Relaxed structures: HfTiH4

The amount of Zr in HfTiH4 was varied, by putting it in place of one Hf atom in cells of 42 and 24 atoms. In each cell the atoms and the lattice relaxed.

Zr substituting for Hf in HfTiH4 (R-3m), 14.3% Zr, relaxed in PBE (VASP):
{"group": "R-3", "cell": {"a": 8.734, "c": 15.41}, "sites": [["H", "6c", 0, 0, 0.1322], ["H", "6c", 0, 0, 0.3767], ["H", "18f", 0.0474, 0.2379, 0.7972], ["H", "18f", 0.0477, 0.2381, 0.2904], ["H", "18f", 0.0479, 0.238, 0.5359], ["H", "18f", 0.048, 0.2409, 0.0437], ["Hf", "18f", 0.0475, 0.2378, 0.6665], ["Ti", "3b", 0, 0, 0.5], ["Ti", "18f", 0.0473, 0.2384, 0.1671], ["Zr", "3a", 0, 0, 0]]}

Zr substituting for Hf in HfTiH4 (R-3m), 25% Zr, relaxed in PBE (VASP):
{"group": "R-3m", "cell": {"a": 6.608, "c": 15.432}, "sites": [["H", "6c", 0, 0, 0.1321], ["H", "6c", 0, 0, 0.3765], ["H", "18h", 0.0004, 0.5002, 0.1306], ["H", "18h", 0.004, 0.502, 0.3769], ["Hf", "9e", 0, 0.5, 0], ["Ti", "3b", 0, 0, 0.5], ["Ti", "9d", 0, 0.5, 0.5], ["Zr", "3a", 0, 0, 0]]}
